Relaxed structures: CdHgZnSe3

One point defect at a time was put into CdHgZnSe3: Zn vacancy (site 1 of 2); Cd-on-Hg antisite (site 1 of 2). The perfect cell has 24 atoms. Its lattice was held, and the atoms relaxed.

CdHgZnSe3 (P1), relaxed in PBEsol (VASP):
24
Lattice="-0.0034 -4.1898 6.8834 0.0065 -4.1899 -6.8834 10.9848 2.091 -0.0079" pbc="T T T"
Se 8.499 -2.099 -6.109
Cd 1.359 -2.095 -3.46
Hg 8.471 -2.098 -3.464
Zn 4.827 -4.189 -3.416
Se 5.936 -2.094 -2.695
Se 9.848 -4.193 -2.637
Se 9.847 -0.003 -2.637
Se 2.59 -4.19 -2.435
Hg 5.97 -6.288 -0.045
Zn 2.486 -4.194 0.03
Cd 9.85 -4.193 -0.009
Hg 5.969 -2.098 -0.045
Zn 2.485 -0.004 0.03
Cd 9.849 -0.003 -0.009
Se 1.387 -6.288 0.78
Se 1.385 -2.098 0.78
Se 8.494 -2.099 0.775
Se 4.723 -4.193 1.006
Se 4.721 -0.003 1.006
Cd 1.354 -2.095 3.424
Hg 8.466 -2.098 3.42
Zn 4.822 -4.189 3.468
Se 5.931 -2.094 4.189
Se 2.585 -4.19 4.448

A neutral Zn vacancy (site 1 of 2) in CdHgZnSe3 (P1), 24-atom cell, spin-polarized, relaxed in PBEsol (VASP):
23
Lattice="-0.0034 -4.1898 6.8834 0.0065 -4.1899 -6.8834 10.9848 2.091 -0.0079" pbc="T T T"
Cd 1.421 -2.177 -3.415
Hg 8.346 -2.071 -3.424
Se 9.824 -4.186 -2.68
Se 5.843 -2.161 -2.733
Se 9.846 -0.014 -2.637
Se 2.752 -4.192 -2.427
Hg 5.903 -6.408 -0.123
Hg 5.892 -1.973 -0.131
Zn 2.508 -4.192 -0.001
Cd 9.861 -4.191 -0.036
Zn 2.576 0.001 0.013
Cd 9.855 0.001 0.017
Se 1.402 -6.296 0.796
Se 8.474 -6.278 0.78
Se 1.408 -2.085 0.799
Se 8.47 -2.105 0.772
Se 4.777 -4.193 0.991
Se 4.735 -0.001 1.148
Hg 8.366 -2.13 3.445
Zn 4.905 -4.192 3.486
Cd 1.401 -2.012 3.471
Se 5.859 -2.045 4.155
Se 2.598 -4.186 4.424

A neutral Cd-on-Hg antisite (site 1 of 2) in CdHgZnSe3 (P1), 24-atom cell, relaxed in PBEsol (VASP):
24
Lattice="-0.0034 -4.1898 6.8834 0.0065 -4.1899 -6.8834 10.9848 2.091 -0.0079" pbc="T T T"
Se 8.504 -2.098 -6.087
Cd 1.353 -2.094 -3.459
Cd 8.481 -2.099 -3.462
Zn 4.827 -4.187 -3.414
Se 5.952 -2.095 -2.704
Se 9.839 -4.183 -2.642
Se 9.836 -0.013 -2.642
Se 2.588 -4.19 -2.437
Hg 5.972 -2.098 -0.054
Hg 5.975 -6.287 -0.035
Zn 2.486 -4.193 0.028
Cd 9.849 -4.198 -0.014
Zn 2.485 -0.004 0.029
Cd 9.847 0.002 -0.014
Se 1.386 -6.288 0.779
Se 1.383 -2.098 0.779
Se 8.497 -2.099 0.773
Se 4.724 -4.188 1.006
Se 4.723 -0.006 1.005
Cd 1.349 -2.095 3.425
Hg 8.463 -2.099 3.42
Zn 4.822 -4.191 3.47
Se 5.93 -2.095 4.197
Se 2.582 -4.19 4.446
